RhTi5Al6 (P4/mmm)

RhTi5Al6 was modelled from RhCo5Al6 (P4/mmm; itself made from CoAl by substitution) by replacing Co by Ti.

VASP relaxed the cell in PBEsol, with PBE PAW potentials (Al, Ti_sv, Rh_pv), a 450 eV cutoff, Gaussian smearing of 0.1 eV. A copy was also relaxed with the machine-learned potential MACE-MPA-0.

Computing times, on virtual CPUs of a shared server
Method | k-points | Work | Runs | Total CPU time
PBEsol (VASP) | 12×12×2 | 5 cells of 12 atoms, relaxed | 29 | 98 min
r2SCAN (VASP) | 12×12×2 | 5 cells of 12 atoms, relaxed | 18 | 6.2 h
MACE-MPA-0 | n/a | 5 cells of 12 atoms, relaxed, some with phonons and elastic constants | 195 | 2.1 min
This crystal was computed as one of a series. A total includes any relaxation, mostly from another method's geometry, and further runs for band edges, spin states, other properties or references, whose cells and meshes can differ.

The cell's proportions changed by 36% as it relaxed. The density of states is a broadened average over interpolated bands, and can be 20% or more from the value at the Fermi level itself.

Formation energy (eV/atom): PBEsol gives −0.511, MACE-MPA-0 gives −0.513
Volume per atom (Å³): PBEsol gives 15.41, MACE-MPA-0 gives 15.77
Bulk modulus (GPa): MACE-MPA-0 gives 130
Density of states within 0.4 eV of E_F (states/eV per atom): PBEsol gives 0.79

It has no band gap in PBEsol, and the states at the Fermi level are mainly Ti d.

At 0 K, MACE-MPA-0 finds no imaginary vibration in a supercell of 48 atoms.

The crystal is tetragonal (P4/mmm). Its primitive cell in POSCAR format:
RhTi5Al6
1.0
2.8319 0 0
0 2.8319 0
0 0 23.0597
Al Ti Rh
6 5 1
Direct
0 0 0.5864
0 0 0.7595
0 0 0.9319
0 0 0.0681
0 0 0.2405
0 0 0.4136
0.5 0.5 0.6725
0.5 0.5 0.8457
0.5 0.5 0.1543
0.5 0.5 0.3275
0.5 0.5 0.5
0.5 0.5 0